Relaxed structures: BaI2

The amount of Se in BaI2 was varied, by putting it in place of one I atom (3-fold site) in cells of 24 and 12 atoms. In each cell the atoms and the lattice relaxed.

BaI2 (Pnma), relaxed in PBE (VASP):
{"group": "Pnma", "cell": {"a": 8.969, "b": 5.427, "c": 10.839}, "sites": [["Ba", "4c", 0.2437, 0.25, 0.8906], ["I", "4c", 0.0181, 0.25, 0.163], ["I", "4c", 0.1415, 0.25, 0.5766]]}

BaI2 (Pnma), relaxed in r2SCAN+D3(BJ) (GPAW):
{"group": "Pnma", "cell": {"a": 8.925, "b": 5.312, "c": 10.738}, "sites": [["Ba", "4c", 0.2483, 0.25, 0.8805], ["I", "4c", 0.0261, 0.25, 0.1677], ["I", "4c", 0.1435, 0.25, 0.5701]]}

BaI2 (Pnma), relaxed in revPBE+D3(BJ) (CP2K):
{"group": "Pnma", "cell": {"a": 8.899, "b": 5.335, "c": 10.715}, "sites": [["Ba", "4c", 0.2458, 0.25, 0.8837], ["I", "4c", 0.0254, 0.25, 0.1674], ["I", "4c", 0.143, 0.25, 0.5718]]}

Se substituting for I (3-fold site) in BaI2 (Pnma), 6.25% Se, spin-polarized, relaxed in PBE (VASP):
24
Lattice="-8.8951 5.4808 -0.0878 8.8951 5.4808 0.0878 -0.1059 -5.4808 -10.9168" pbc="T T T"
I -5.956 -1.379 -10.02
I 2.94 -1.361 -9.932
Se -0.694 -4.111 -9.72
Ba -2.315 -1.281 -9.746
Ba -2.315 4.022 -9.746
I -0.04 1.37 -9.197
I -4.233 1.37 -7.376
I 4.614 1.37 -7.077
Ba 2.395 -1.304 -6.455
Ba 2.395 4.045 -6.455
I -1.14 -1.46 -6.377
I -1.14 4.201 -6.377
I 1.393 6.851 -4.627
Ba -2.231 1.37 -4.461
I 1.299 1.37 -4.436
Ba -2.162 6.851 -4.161
I -4.461 4.017 -3.713
I 4.434 4.204 -3.625
I -0.219 4.317 -1.858
I -0.219 9.385 -1.858
Ba 2.172 6.851 -1.142
Ba 1.82 1.37 -0.933
I -3.447 6.851 -0.885
I 5.841 6.851 -0.825

Se substituting for I (3-fold site) in BaI2 (Pnma), 6.25% Se, spin-polarized, relaxed in revPBE+D3(BJ) (CP2K):
24
Lattice="-8.7995 5.4101 -0.0458 8.7995 5.4101 0.0458 -0.0552 -5.4101 -10.7123" pbc="T T T"
I -5.789 -1.37 -9.903
I 3.01 -1.335 -9.857
Ba -2.195 -1.275 -9.486
Ba -2.195 3.98 -9.486
Se -0.387 -4.058 -9.377
I 0.155 1.353 -8.918
I -4.158 1.353 -7.224
I 4.619 1.353 -7.056
Ba 2.313 -1.282 -6.475
Ba 2.313 3.987 -6.475
I -1.199 -1.404 -6.169
I -1.199 4.109 -6.169
I 1.321 6.763 -4.657
I 1.296 1.353 -4.442
Ba -2.22 1.353 -4.233
Ba -2.189 6.763 -4.061
I -4.554 3.962 -3.542
I 4.245 4.153 -3.496
I -0.244 4.225 -1.863
I -0.244 9.301 -1.863
Ba 2.198 6.763 -1.252
Ba 1.923 1.353 -1.018
I -3.306 6.763 -0.797
I 5.823 6.763 -0.729

Se substituting for I (3-fold site) in BaI2 (Pnma), 12.5% Se, spin-polarized, relaxed in PBE (VASP):
12
Lattice="0 -5.456 0 -8.8638 0 -0.0988 -0.1186 0 -11.0321" pbc="T T T"
I -6.127 -1.364 -10.021
Se -0.704 -4.092 -9.907
Ba -2.409 -1.364 -9.79
I -4.162 -4.092 -7.326
Ba -6.34 -1.364 -6.514
I -0.976 -1.364 -6.521
I -7.39 -4.092 -4.603
Ba -2.06 -4.092 -4.322
I -4.269 -1.364 -3.769
I -0.29 -1.364 -1.991
Ba -7.021 -4.092 -1.055
I -3.283 -4.092 -0.868

Se substituting for I (3-fold site) in BaI2 (Pnma), 12.5% Se, spin-polarized, relaxed in r2SCAN+D3(BJ) (GPAW):
12
Lattice="0 -5.3632 0 -8.8077 0 -0.2095 -0.2575 0 -10.8657" pbc="T T T"
I -6.203 -1.341 -10.001
Se -0.647 -4.022 -9.722
Ba -2.482 -1.341 -9.624
I -4.17 -4.022 -7.297
Ba -6.41 -1.341 -6.568
I -1.112 -1.341 -6.381
I -7.469 -4.022 -4.727
Ba -2.151 -4.022 -4.19
I -4.502 -1.341 -3.639
I -0.343 -1.341 -1.993
Ba -6.835 -4.022 -1.276
I -3.259 -4.022 -0.826

Se substituting for I (3-fold site) in BaI2 (Pnma), 12.5% Se, spin-polarized, relaxed in revPBE+D3(BJ) (CP2K):
12
Lattice="0 -5.3932 0 -8.77 0 -0.1678 -0.2056 0 -10.815" pbc="T T T"
I -6.095 -1.348 -9.947
Se -0.556 -4.045 -9.599
Ba -2.385 -1.348 -9.591
I -4.152 -4.045 -7.255
Ba -6.388 -1.348 -6.529
I -1.11 -1.348 -6.34
I -7.431 -4.045 -4.669
Ba -2.159 -4.045 -4.201
I -4.474 -1.348 -3.607
I -0.314 -1.348 -1.958
Ba -6.81 -4.045 -1.212
I -3.207 -4.045 -0.821
